Relaxed structures: ScAsSe

One point defect at a time was put into ScAsSe: Sc vacancy; As vacancy; C interstitial. The perfect cell has 30 atoms. Its lattice was held, and the atoms relaxed.

ScAsSe (I4/mmm), relaxed in r2SCAN:
{"group": "I4/mmm", "cell": {"a": 3.743, "c": 16.876}, "sites": [["As", "4c", 0, 0.5, 0], ["Sc", "4e", 0, 0, 0.1407], ["Se", "4e", 0, 0, 0.3116]]}

ScAsSe (I4/mmm), relaxed in PBEsol:
{"group": "I4/mmm", "cell": {"a": 3.708, "c": 16.615}, "sites": [["As", "4c", 0, 0.5, 0], ["Sc", "4e", 0, 0, 0.1402], ["Se", "4e", 0, 0, 0.3108]]}

ScAsSe (I4/mmm), relaxed in r2SCAN+D3(BJ):
{"group": "I4/mmm", "cell": {"a": 3.721, "c": 16.733}, "sites": [["As", "4c", 0, 0.5, 0], ["Sc", "4e", 0, 0, 0.1404], ["Se", "4e", 0, 0, 0.3115]]}

A neutral Sc vacancy in ScAsSe (I4/mmm), 30-atom cell, relaxed in r2SCAN:
{"group": "I4", "cell": {"a": 8.369, "c": 16.876}, "sites": [["As", "4b", 0, 0.5, 0.2024], ["As", "8c", 0.1, 0.2013, 0.1996], ["As", "8c", 0.1009, 0.1998, 0.7003], ["Sc", "2a", 0, 0, 0.3423], ["Sc", "8c", 0.1002, 0.702, 0.8451], ["Sc", "8c", 0.1058, 0.696, 0.5535], ["Se", "2a", 0, 0, 0.5124], ["Se", "2a", 0, 0, 0.8863], ["Se", "8c", 0.1007, 0.7003, 0.3868], ["Se", "8c", 0.1016, 0.6956, 0.0132]]}

A neutral Sc vacancy in ScAsSe (I4/mmm), 30-atom cell, relaxed in PBEsol:
{"group": "I4", "cell": {"a": 8.291, "c": 16.615}, "sites": [["As", "4b", 0, 0.5, 0.2023], ["As", "8c", 0.0998, 0.2009, 0.1987], ["As", "8c", 0.1006, 0.1998, 0.7003], ["Sc", "2a", 0, 0, 0.3408], ["Sc", "8c", 0.1005, 0.7019, 0.8438], ["Sc", "8c", 0.1043, 0.6967, 0.5553], ["Se", "2a", 0, 0, 0.5118], ["Se", "2a", 0, 0, 0.8876], ["Se", "8c", 0.0999, 0.7, 0.3874], ["Se", "8c", 0.1009, 0.6981, 0.0133]]}

A neutral As vacancy in ScAsSe (I4/mmm), 30-atom cell, relaxed in r2SCAN:
{"group": "C2/m", "cell": {"a": 11.836, "b": 16.876, "c": 8.369, "beta": 135.0}, "sites": [["As", "2b", 0, 0.5, 0], ["As", "4i", 0.0885, 0.5, 0.7793], ["As", "4i", 0.0917, 0, 0.8021], ["As", "4i", 0.1939, 0, 0.6133], ["As", "4i", 0.2055, 0.5, 0.6049], ["Sc", "4h", 0, 0.3607, 0.5], ["Sc", "8j", 0.1053, 0.1405, 0.3141], ["Sc", "8j", 0.1989, 0.3604, 0.0958], ["Se", "4h", 0, 0.1896, 0.5], ["Se", "8j", 0.0995, 0.3116, 0.2985], ["Se", "8j", 0.1966, 0.1857, 0.0983]]}

A neutral As vacancy in ScAsSe (I4/mmm), 30-atom cell, relaxed in PBEsol:
{"group": "C2/m", "cell": {"a": 11.725, "b": 16.615, "c": 8.291, "beta": 135.0}, "sites": [["As", "2b", 0, 0.5, 0], ["As", "4i", 0.0888, 0.5, 0.7802], ["As", "4i", 0.0949, 0, 0.809], ["As", "4i", 0.1935, 0, 0.6104], ["As", "4i", 0.2107, 0.5, 0.6112], ["Sc", "4h", 0, 0.361, 0.5], ["Sc", "8j", 0.1045, 0.1398, 0.3126], ["Sc", "8j", 0.199, 0.3608, 0.096], ["Se", "4h", 0, 0.1903, 0.5], ["Se", "8j", 0.0998, 0.3108, 0.2989], ["Se", "8j", 0.197, 0.1869, 0.0987]]}

A neutral C interstitial in ScAsSe (I4/mmm), 30-atom cell, relaxed in r2SCAN:
31
Lattice="3.7429 7.4858 0 7.4858 -3.7429 0 -1.8715 5.6144 -8.4381" pbc="T T T"
As -0.005 5.579 -8.429
As 5.602 7.391 -8.426
As 1.883 7.46 -8.426
As 7.491 9.272 -8.429
Sc 5.628 5.529 -6.173
Sc 1.857 9.322 -6.173
Sc 5.614 1.811 -6.144
Sc 1.865 5.622 -6.061
Sc 5.621 9.229 -6.061
Se -0.008 3.663 -5.302
Se 3.751 3.702 -5.302
Se 7.493 3.687 -5.283
Se 7.478 7.421 -5.283
Se 3.743 7.425 -5.216
Se 5.614 1.811 -3.237
Se 1.804 1.876 -3.189
Se 1.939 5.489 -3.189
Se 9.299 5.549 -3.144
Se 5.673 5.559 -3.144
Sc 3.699 0.236 -2.377
Sc 7.529 3.386 -2.377
Sc 7.468 -0.058 -2.299
Sc 3.761 3.681 -2.299
Sc 3.743 7.425 -2.267
C 7.486 5.554 -2.121
As 7.486 5.554 -0.118
As 7.486 -1.938 -0.003
As 5.596 -0.047 -0.006
As 1.871 3.683 -0.012
As 5.633 3.669 -0.006
As 3.743 5.56 -0.003

A neutral C interstitial in ScAsSe (I4/mmm), 30-atom cell, relaxed in PBEsol:
31
Lattice="3.7078 7.4156 0 7.4156 -3.7078 0 -1.8539 5.5617 -8.3073" pbc="T T T"
As -0.002 5.529 -8.302
As 5.553 7.32 -8.285
As 1.863 7.392 -8.285
As 7.418 9.182 -8.302
Sc 5.562 1.794 -6.056
Sc 5.578 5.481 -6.063
Sc 1.837 9.231 -6.063
Sc 1.846 5.56 -5.983
Sc 5.57 9.151 -5.983
Se -0.011 3.63 -5.202
Se 7.422 3.648 -5.189
Se 3.719 3.666 -5.202
Se 7.409 7.356 -5.189
Se 3.708 7.356 -5.119
Se 5.562 1.794 -3.208
Se 1.781 1.863 -3.157
Se 1.927 5.433 -3.157
Se 5.626 5.508 -3.113
Se 9.205 5.496 -3.113
Sc 7.397 -0.052 -2.267
Sc 3.661 0.243 -2.333
Sc 7.462 3.345 -2.333
Sc 3.727 3.64 -2.267
Sc 3.708 7.356 -2.234
C 7.416 5.502 -2.099
As 7.416 5.502 -0.091
As 7.41 -1.914 -0.004
As 5.543 -0.047 -0.008
As 1.854 3.648 -0.011
As 5.581 3.635 -0.008
As 3.713 5.502 -0.004

A neutral C interstitial in ScAsSe (I4/mmm), 30-atom cell, relaxed in r2SCAN+D3(BJ):
31
Lattice="3.7209 7.4418 0 7.4418 -3.7209 0 -1.8605 5.5814 -8.3665" pbc="T T T"
As -0.005 5.546 -8.359
As 5.571 7.348 -8.353
As 1.871 7.416 -8.353
As 7.447 9.217 -8.359
Sc 5.581 1.8 -6.094
Sc 5.595 5.499 -6.116
Sc 1.846 9.265 -6.116
Sc 1.854 5.583 -6.018
Sc 5.588 9.181 -6.018
Se -0.009 3.642 -5.253
Se 3.73 3.679 -5.253
Se 7.449 3.664 -5.235
Se 3.721 7.382 -5.169
Se 7.434 7.378 -5.235
Se 5.581 1.8 -3.215
Se 1.792 1.866 -3.168
Se 1.929 5.455 -3.168
Se 5.64 5.526 -3.12
Se 9.244 5.517 -3.12
Sc 3.676 0.238 -2.356
Sc 7.487 3.363 -2.356
Sc 7.423 -0.057 -2.28
Sc 3.74 3.658 -2.28
Sc 3.721 7.382 -2.251
C 7.442 5.521 -2.098
As 7.442 5.521 -0.1
As 7.441 -1.925 -0.004
As 5.563 -0.046 -0.007
As 5.6 3.647 -0.007
As 1.86 3.661 -0.012
As 3.722 5.526 -0.004
